Relaxed structures: Li2GaAlO4

Films of Li2GaAlO4 with (010) faces were cut to different thicknesses. Each has the bulk's composition, and bare surfaces. Indices refer to the conventional cell of the ordered crystal (C2/m). On the hexagonal axes of the simpler crystal in which Al and Ga aren't told apart, (010) is of the type {11-20}. The in-plane lattice was held at the bulk's, and all atoms relaxed.

The (010) surface of Li2GaAlO4 (C2/m), 4.3 Å film, relaxed in PBEsol (Quantum ESPRESSO):
24
Lattice="4.9558 -0.0001 0 -1.6368 9.5285 0 0 0 15.8583" pbc="T T F"
O 1.519 0.968 6.538
O 0.208 3.824 6.469
O 3.111 5.705 6.469
O 1.8 8.56 6.538
Ga 0 0 6.61
Li 3.027 2.285 6.595
Li 0.292 7.243 6.595
Al 1.66 4.764 6.686
Al 2.478 0 7.929
O 3.976 1.188 7.929
Li 0.69 2.441 7.929
O 2.468 3.599 7.929
Ga -0.818 4.764 7.929
O 0.851 5.93 7.929
Li 2.629 7.087 7.929
O -0.657 8.34 7.929
Ga 0 0 9.248
Al 1.66 4.764 9.172
O 1.519 0.968 9.32
Li 3.027 2.285 9.263
Li 0.292 7.243 9.263
O 1.8 8.56 9.32
O 0.208 3.824 9.39
O 3.111 5.705 9.39

The (010) surface of Li2GaAlO4 (C2/m), 5.7 Å film, relaxed in PBEsol (Quantum ESPRESSO):
32
Lattice="4.9558 -0.0001 0 -1.6368 9.5285 0 0 0 17.2875" pbc="T T F"
O 0.265 3.77 6.349
O 3.054 5.758 6.349
O 1.518 1.008 6.597
O 1.801 8.521 6.597
Li 2.99 2.239 6.665
Al 1.66 4.764 6.722
Li 0.329 7.289 6.665
Ga 0 0 6.797
Ga -0.818 4.764 7.539
Al 2.478 0 7.849
Li 0.705 2.379 7.82
Li 2.614 7.149 7.82
O 2.536 3.697 7.904
O 0.783 5.832 7.904
O 3.972 1.15 7.964
O -0.653 8.379 7.964
O 0.166 3.614 9.323
O 3.153 5.914 9.323
O 1.602 1.068 9.383
Al 1.66 4.764 9.438
O 1.717 8.461 9.383
Li 3.433 2.385 9.467
Li -0.114 7.144 9.467
Ga 0 0 9.749
Ga -0.818 4.764 10.491
Al 2.478 0 10.565
Li 1.147 2.525 10.623
Li 2.172 7.003 10.623
O 2.619 3.757 10.69
O 0.7 5.772 10.69
O 3.872 0.994 10.938
O -0.553 8.535 10.938

The (010) surface of Li2GaAlO4 (C2/m), 7.1 Å film, relaxed in PBEsol (Quantum ESPRESSO):
40
Lattice="4.9558 -0.0001 0 -1.6368 9.5285 0 0 0 18.7167" pbc="T T F"
O 0.221 3.81 6.447
O 3.098 5.718 6.447
Ga 0 0 6.642
O 1.532 0.999 6.562
Li 3.037 2.283 6.644
Li 0.282 7.245 6.644
O 1.787 8.53 6.562
Al 1.66 4.764 6.746
Li 0.739 2.416 7.834
Ga -0.818 4.764 7.791
Li 2.58 7.112 7.834
Al 2.478 0 7.886
O 4.022 1.149 7.912
O -0.703 8.379 7.912
O 2.457 3.644 7.957
O 0.862 5.884 7.957
Ga 0 0 9.358
O 1.643 0.98 9.358
Li 3.291 2.432 9.358
O 0.067 3.752 9.358
Al 1.66 4.764 9.358
O 3.252 5.776 9.358
Li 0.028 7.097 9.358
O 1.676 8.548 9.358
Al 2.478 0 10.831
O 4.022 1.149 10.805
O 2.457 3.644 10.76
O 0.862 5.884 10.76
O -0.703 8.379 10.805
Li 0.739 2.416 10.882
Ga -0.818 4.764 10.926
Li 2.58 7.112 10.882
Al 1.66 4.764 11.971
Ga 0 0 12.074
Li 3.037 2.283 12.073
Li 0.282 7.245 12.073
O 1.532 0.999 12.155
O 1.787 8.53 12.155
O 0.221 3.81 12.27
O 3.098 5.718 12.27
